Relaxed structures: BaI2O6

Films of BaI2O6 were cut with (010) or (110) faces. Each has the bulk's composition, and bare surfaces. The in-plane lattice was held at the bulk's, and all atoms relaxed.

BaI2O6 (C2/c), relaxed in HSE06:
{"group": "C2/c", "cell": {"a": 12.445, "b": 8.383, "c": 8.335, "beta": 127.67}, "sites": [["Ba", "4e", 0, 0.1474, 0.75], ["I", "8f", 0.1819, 0.4717, 0.1973], ["O", "8f", 0.0855, 0.3485, 0.5793], ["O", "8f", 0.1471, 0.0467, 0.1476], ["O", "8f", 0.1836, 0.3972, 0.9955]]}

BaI2O6 (C2/c), relaxed in r2SCAN+D3(BJ)-ATM:
{"group": "C2/c", "cell": {"a": 12.49, "b": 7.932, "c": 8.468, "beta": 128.54}, "sites": [["Ba", "4e", 0, 0.1332, 0.75], ["I", "8f", 0.1814, 0.4704, 0.1909], ["O", "8f", 0.0814, 0.3385, 0.575], ["O", "8f", 0.1477, 0.0594, 0.1541], ["O", "8f", 0.1829, 0.4001, 0.9883]]}

The (010) surface of BaI2O6 (C2/c), 7.9 Å film, relaxed in HSE06:
36
Lattice="9.8758 -0.0452 0 -0.5812 8.3356 0 0 0 19.5337" pbc="T T F"
O 0.362 4.248 6.466
O 8.642 8.211 6.466
O 2.004 1.594 6.802
O 7.581 2.528 6.802
Ba 4.793 2.061 7.059
O 3.136 4.2 7.214
O 5.868 8.258 7.214
I 7.769 4.21 7.419
I 1.235 8.248 7.419
I 8.133 0.072 7.864
I 1.452 4.051 7.864
O 6.046 4.264 8.005
O 2.958 8.195 8.005
O 1.361 5.727 8.543
O 7.644 6.732 8.543
O 0.947 0.181 8.971
O 8.638 3.941 8.971
Ba 4.502 6.229 8.952
O 5.885 0.159 10.563
O 3.7 3.964 10.563
Ba -0.436 6.252 10.581
O 6.298 5.704 10.991
O 2.706 6.754 10.991
O 1.108 4.286 11.529
O 7.896 8.172 11.529
I 3.195 0.094 11.67
I 6.39 4.028 11.67
I 2.831 4.233 12.115
I 6.173 8.225 12.115
O 8.074 4.177 12.319
O 0.93 8.281 12.319
Ba -0.145 2.084 12.474
O 6.942 1.572 12.732
O 2.643 2.551 12.732
O 5.3 4.225 13.068
O 3.704 8.233 13.068

The (010) surface of BaI2O6 (C2/c), 7.9 Å film, relaxed in PBEsol:
36
Lattice="9.7035 -0.0002 0 -0.5323 8.3404 0 0 0 19.5337" pbc="T T F"
O 0.277 4.201 6.596
O 8.628 8.31 6.596
O 1.953 1.726 7.034
O 7.484 2.444 7.034
O 3.12 4.274 7.225
O 5.785 8.236 7.225
Ba 4.719 2.085 7.419
I 7.708 4.175 7.589
I 1.197 8.335 7.589
I 7.981 0.062 7.978
I 1.457 4.108 7.978
O 5.996 4.213 8.295
O 2.909 8.298 8.295
O 1.344 5.858 8.54
O 7.561 6.653 8.54
Ba 4.453 6.255 8.902
O 0.811 0.227 9.157
O 8.626 3.943 9.157
O 5.663 0.226 10.376
O 3.774 3.944 10.376
Ba -0.399 6.255 10.632
O 6.196 5.857 10.994
O 2.709 6.653 10.994
O 1.144 4.213 11.238
O 7.761 8.298 11.238
I 3.129 0.062 11.556
I 6.308 4.107 11.556
I 2.857 4.175 11.944
I 6.048 8.335 11.944
Ba -0.133 2.085 12.114
O 7.972 4.274 12.309
O 0.933 8.236 12.309
O 6.805 1.726 12.5
O 2.633 2.444 12.5
O 5.129 4.2 12.937
O 3.777 8.31 12.937

The (010) surface of BaI2O6 (C2/c), 7.9 Å film, relaxed in r2SCAN:
36
Lattice="9.8317 -0.0458 0 -0.5784 8.4702 0 0 0 19.5337" pbc="T T F"
O 0.334 4.254 6.57
O 8.63 8.406 6.57
O 1.986 1.662 6.951
O 7.557 2.527 6.951
O 3.135 4.28 7.25
O 5.829 8.38 7.25
Ba 4.771 2.095 7.3
I 7.761 4.234 7.524
I 1.203 8.426 7.524
I 8.077 0.053 7.964
I 1.465 4.136 7.964
O 6.036 4.307 8.143
O 2.928 8.352 8.143
O 1.358 5.853 8.564
O 7.606 6.807 8.564
Ba 4.482 6.33 8.908
O 0.92 0.193 9.104
O 8.623 3.996 9.104
O 5.836 0.171 10.43
O 3.707 4.019 10.43
Ba -0.434 6.353 10.626
O 6.274 5.83 10.97
O 2.69 6.83 10.97
O 1.12 4.33 11.39
O 7.844 8.329 11.39
I 3.161 0.076 11.57
I 6.381 4.113 11.57
I 2.846 4.257 12.01
I 6.118 8.403 12.01
Ba -0.145 2.118 12.234
O 8.051 4.257 12.284
O 0.913 8.403 12.284
O 6.902 1.64 12.582
O 2.641 2.55 12.582
O 5.25 4.231 12.964
O 3.714 8.429 12.964

The (010) surface of BaI2O6 (C2/c), 7.9 Å film, relaxed in r2SCAN+D3(BJ)-ATM:
36
Lattice="9.7952 -0.0333 0 -0.5659 8.4458 0 0 0 19.5337" pbc="T T F"
O 0.33 4.231 6.595
O 8.617 8.404 6.595
O 1.977 1.68 6.993
O 7.536 2.509 6.993
O 3.131 4.287 7.259
O 5.815 8.348 7.259
Ba 4.756 2.095 7.407
I 7.752 4.217 7.559
I 1.195 8.418 7.559
I 8.044 0.055 7.985
I 1.468 4.134 7.985
O 6.038 4.291 8.209
O 2.908 8.345 8.209
O 1.349 5.858 8.564
O 7.598 6.778 8.564
Ba 4.473 6.318 8.895
O 0.887 0.214 9.134
O 8.625 3.975 9.134
O 5.785 0.198 10.399
O 3.728 3.992 10.399
Ba -0.424 6.334 10.639
O 6.246 5.841 10.969
O 2.7 6.794 10.969
O 1.141 4.307 11.325
O 7.806 8.328 11.325
I 3.146 0.072 11.548
I 6.366 4.118 11.548
I 2.854 4.234 11.975
I 6.092 8.402 11.975
Ba -0.141 2.111 12.127
O 8.029 4.271 12.275
O 0.918 8.365 12.275
O 6.874 1.664 12.54
O 2.638 2.526 12.54
O 5.227 4.214 12.939
O 3.719 8.421 12.939

The (110) surface of BaI2O6 (C2/c), 12.3 Å film, relaxed in HSE06:
36
Lattice="7.4958 -0.1181 0 -3.1351 7.2458 0 0 0 24.2431" pbc="T T F"
O 3.348 2.571 6.199
O -1.106 4.144 6.85
O -2.115 6.712 6.84
Ba 0.67 2.065 6.898
O 5.572 1.232 7.355
I -0.703 5.797 7.446
I 4.211 2.344 7.744
O 3.051 1.137 8.437
O 1.416 4.09 8.522
O -1.1 5.634 9.196
O 0.302 1.523 9.507
I 6.512 0.205 9.968
I 0.987 4.098 10.272
O 5.277 1.333 10.599
O 1.496 5.773 10.703
O 2.414 3.246 10.955
Ba 2.656 0.491 11.114
O 4.182 6.901 11.476
O -1.125 5.602 12.767
Ba 3.536 4.765 13.129
O 3.778 2.011 13.288
O 1.56 6.729 13.54
O 0.915 3.924 13.644
I 5.204 1.159 13.972
I -0.321 5.052 14.275
O -1.607 3.852 14.736
O 4.157 6.868 15.047
O 4.775 1.167 15.721
O 3.14 4.119 15.806
I 1.98 2.913 16.499
I 3.76 6.706 16.797
O 0.62 4.025 16.888
Ba 5.522 3.191 17.345
O -0.199 1.231 17.393
O -2.324 5.909 17.403
O 2.843 2.686 18.044

The (110) surface of BaI2O6 (C2/c), 12.3 Å film, relaxed in PBEsol:
36
Lattice="7.3592 0.0002 0 -2.965 7.1087 0 0 0 24.2431" pbc="T T F"
O 3.269 2.588 6.354
Ba 0.613 2.074 7.023
O -1.273 4.003 7.099
O -2.26 6.597 7.146
O 5.467 1.221 7.588
I -0.79 5.677 7.669
I 4.066 2.341 7.956
O 2.863 1.067 8.536
O 1.322 4.143 8.53
O -1.114 5.527 9.464
O 0.283 1.651 9.629
I 6.344 0.393 10.025
I 0.991 4.134 10.334
O 5.044 1.522 10.605
O 1.572 5.828 10.723
O 2.503 3.277 10.885
Ba 2.524 0.564 11.227
O 4.139 7.027 11.617
O -0.941 5.371 12.626
Ba 3.639 4.725 13.016
O 3.66 2.013 13.358
O 1.625 6.57 13.52
O 1.119 3.767 13.638
I 5.171 1.155 13.909
I -0.181 4.897 14.218
O -1.479 3.638 14.614
O 4.312 6.871 14.779
O 4.84 1.147 15.713
O 3.299 4.223 15.707
I 2.097 2.948 16.287
I 3.988 6.721 16.574
O 0.695 4.069 16.655
O 0.076 1.286 17.144
O -1.901 5.801 17.097
Ba 5.55 3.216 17.22
O 2.893 2.701 17.889

The (110) surface of BaI2O6 (C2/c), 12.3 Å film, relaxed in r2SCAN:
36
Lattice="7.4444 -0.0061 0 -3.0054 7.2431 0 0 0 24.2431" pbc="T T F"
O 3.296 2.701 6.305
Ba 0.619 2.147 6.95
O -1.192 4.184 6.984
O -2.171 6.775 6.974
O 5.508 1.358 7.481
I -0.744 5.846 7.558
I 4.116 2.45 7.882
O 2.949 1.191 8.501
O 1.383 4.171 8.551
O -1.122 5.711 9.328
O 0.286 1.599 9.572
I 6.451 0.357 9.995
I 1.017 4.175 10.33
O 5.177 1.462 10.63
O 1.57 5.854 10.739
O 2.484 3.306 10.929
Ba 2.59 0.552 11.189
O 4.228 7.071 11.54
O -1.004 5.554 12.703
Ba 3.64 4.83 13.054
O 3.745 2.077 13.314
O 1.654 6.771 13.504
O 1.053 3.92 13.613
I 5.212 1.207 13.913
I -0.222 5.025 14.248
O -1.501 3.789 14.671
O 4.346 6.914 14.915
O 4.847 1.211 15.692
O 3.281 4.191 15.742
I 2.114 2.932 16.361
I 3.968 6.78 16.685
O 0.721 4.024 16.762
O -0.023 1.204 17.259
Ba 5.61 3.235 17.293
O -2.05 5.856 17.269
O 2.933 2.681 17.938

The (110) surface of BaI2O6 (C2/c), 12.3 Å film, relaxed in r2SCAN+D3(BJ)-ATM:
36
Lattice="7.3998 0.0156 0 -2.9665 7.1954 0 0 0 24.2431" pbc="T T F"
O 3.259 2.716 6.352
Ba 0.587 2.157 6.972
O -1.24 4.161 7.038
O -2.219 6.743 7.049
O 5.454 1.368 7.542
I -0.782 5.819 7.614
I 4.06 2.461 7.938
O 2.89 1.193 8.533
O 1.341 4.183 8.562
O -1.15 5.679 9.386
O 0.266 1.629 9.602
I 6.391 0.401 10.013
I 1.004 4.179 10.348
O 5.113 1.505 10.647
O 1.562 5.858 10.742
O 2.492 3.316 10.906
Ba 2.542 0.575 11.226
O 4.2 7.08 11.567
O -0.959 5.487 12.676
Ba 3.666 4.796 13.017
O 3.716 2.055 13.337
O 1.679 6.709 13.501
O 1.094 3.867 13.596
I 5.204 1.193 13.896
I -0.184 4.971 14.23
O -1.458 3.727 14.642
O 4.391 6.888 14.857
O 4.867 1.188 15.681
O 3.317 4.179 15.71
I 2.147 2.91 16.305
I 4.023 6.747 16.629
O 0.754 4.003 16.701
O 0.048 1.195 17.205
O -1.94 5.808 17.195
Ba 5.621 3.214 17.271
O 2.949 2.656 17.891
